Relaxed structures: Ge3Si2C

Biaxial strain was applied to Ge3Si2C in the (11-20) plane. Positive strain is tensile. Indices refer to the conventional cell of the ordered crystal (P3m1). The atoms and the rest of the lattice relaxed, so that the only stress is the imposed one.

Ge3Si2C (P3m1), -1% biaxial strain in the (11-20) plane, relaxed in PBEsol (GPAW):
{"group": "Cm", "cell": {"a": 6.37, "b": 3.739, "c": 9.055, "beta": 90.0}, "sites": [["C", "2a", 0.3338, 0, 0.0753], ["Ge", "2a", 0.0021, 0, 0.4999], ["Ge", "2a", 0.1665, 0.5, 0.1387], ["Ge", "2a", 0.4976, 0.5, 0.7666], ["Si", "2a", 0.1667, 0.5, 0.4021], ["Si", "2a", 0.3333, 0, 0.8674]]}

Ge3Si2C (P3m1), +1% biaxial strain in the (11-20) plane, relaxed in PBEsol (GPAW):
{"group": "Cm", "cell": {"a": 6.499, "b": 3.693, "c": 9.238, "beta": 90.0}, "sites": [["C", "2a", 0.1673, 0.5, 0.9262], ["Ge", "2a", 0.0016, 0, 0.4992], ["Ge", "2a", 0.3329, 0, 0.8611], ["Ge", "2a", 0.4981, 0.5, 0.2335], ["Si", "2a", 0.1669, 0.5, 0.1318], ["Si", "2a", 0.3331, 0, 0.5982]]}

Ge3Si2C (P3m1), +2% biaxial strain in the (11-20) plane, relaxed in PBEsol (GPAW):
{"group": "Cm", "cell": {"a": 6.563, "b": 3.672, "c": 9.33, "beta": 90.0}, "sites": [["C", "2a", 0.1682, 0.5, 0.927], ["Ge", "2a", 0.0028, 0, 0.4989], ["Ge", "2a", 0.3324, 0, 0.8611], ["Ge", "2a", 0.4967, 0.5, 0.2334], ["Si", "2a", 0.1674, 0.5, 0.1313], ["Si", "2a", 0.3326, 0, 0.5983]]}

Ge3Si2C (P3m1), +2% biaxial strain in the (11-20) plane, other dimensions held, relaxed in PBEsol (GPAW):
{"group": "Cm", "cell": {"a": 6.563, "b": 3.715, "c": 9.33, "beta": 90.0}, "sites": [["C", "2a", 0.1677, 0.5, 0.9272], ["Ge", "2a", 0.0017, 0, 0.4993], ["Ge", "2a", 0.3326, 0, 0.8611], ["Ge", "2a", 0.498, 0.5, 0.233], ["Si", "2a", 0.1672, 0.5, 0.1316], ["Si", "2a", 0.3328, 0, 0.5978]]}
